Magnetic moments of Na3VAs2 (Ibam)

The starting structure is that of Na3AlP2 (Ibam), with Al replaced by V, and P replaced by As.

Method
VASP relaxed the atoms and the lattice in PBE, with PBE PAW potentials (Na_pv, V_pv, As), a 520 eV cutoff, Gaussian smearing of 0.1 eV and 5×4×2 k-points along the computed cell's own vectors. The spins are collinear and spin–orbit coupling is left out, so no moment has an orbital part. An atom's moment is the part within a sphere round it, so the atoms' moments needn't add up to the cell's. In a test, a search of spin orders like the one below ended with antiparallel spins for three in four known antiferromagnets, and with parallel ones for seven in eight ferromagnets.

Computing times, on virtual CPUs of a shared server
Method | k-points | Work | Runs | Total CPU time
PBE (VASP) | 5×4×2 | 1 cell of 24 atoms, relaxed | 12 | 36 h
A total includes any relaxation, mostly from another method's geometry, and further runs for band edges, spin states, other properties or references, whose cells and meshes can differ.

The PBE formation energy is against the pure elements, each relaxed by the same method, and has no fitted corrections. In a test on known compounds, such values lay typically 0.05 eV per atom from measured enthalpies, and over 0.18 in one case of ten. It doesn't show whether the crystal is stable against other compounds.

Results
Property | Method and value
Net spin moment of the 24-atom cell | PBE gives 0.00 μB
Formation energy | PBE gives −0.395 eV/atom
Volume | PBE gives 23.55 Å³ per atom

In PBE the state given has antiparallel spins that cancel, and no gap or one of under 0.1 eV. Its spins started with sizes of 2.5 μB on V. The cell was doubled to hold this order. The crystal was first relaxed from a start with parallel spins, and two other patterns of signs were then tried at that geometry. The lower lay 6 meV per atom of V below the first state, so it was relaxed in its turn and is the one given. The first had parallel spins, with a net moment of 2.00 μB for this cell. So small a difference leaves the true order open. The relaxation kept the symmetry of the atoms and their starting spins. Any distortions of under 0.02 Å were then averaged out.

Structure
The crystal is orthorhombic (Ibam). Its 24-atom cell in JSON:
{"lattice_angstrom": [[0.0, 0.0, -6.027], [6.86, 0.0, 0.0], [0.0, -13.6675, 0.0]], "species": ["Na", "Na", "Na", "Na", "Na", "Na", "Na", "Na", "Na", "Na", "Na", "Na", "V", "V", "V", "V", "As", "As", "As", "As", "As", "As", "As", "As"], "fractional": [[0.75, 0.0, 0.5], [0.75, 0.5, 0.0], [0.0, 0.2085, 0.1835], [0.0, 0.2915, 0.6835], [0.5, 0.2085, 0.8165], [0.5, 0.2915, 0.3165], [0.25, 0.5, 0.0], [0.25, 0.0, 0.5], [0.5, 0.7085, 0.6835], [0.5, 0.7915, 0.1835], [0.0, 0.7085, 0.3165], [0.0, 0.7915, 0.8165], [0.75, 0.0, 0.0], [0.25, 0.0, 0.0], [0.25, 0.5, 0.5], [0.75, 0.5, 0.5], [0.5, 0.1968, 0.1033], [0.0, 0.3032, 0.3967], [0.5, 0.3032, 0.6033], [0.0, 0.1968, 0.8967], [0.0, 0.6968, 0.6033], [0.5, 0.8032, 0.8967], [0.0, 0.8032, 0.1033], [0.5, 0.6968, 0.3967]]}

Spin moments in μB, in the same order of atoms:
PBE: 0.00 0.00 0.00 0.00 0.00 0.00 0.00 0.00 0.00 0.00 0.00 0.00 0.25 0.25 −0.25 −0.25 −0.02 0.02 0.02 −0.02 0.02 −0.02 −0.02 0.02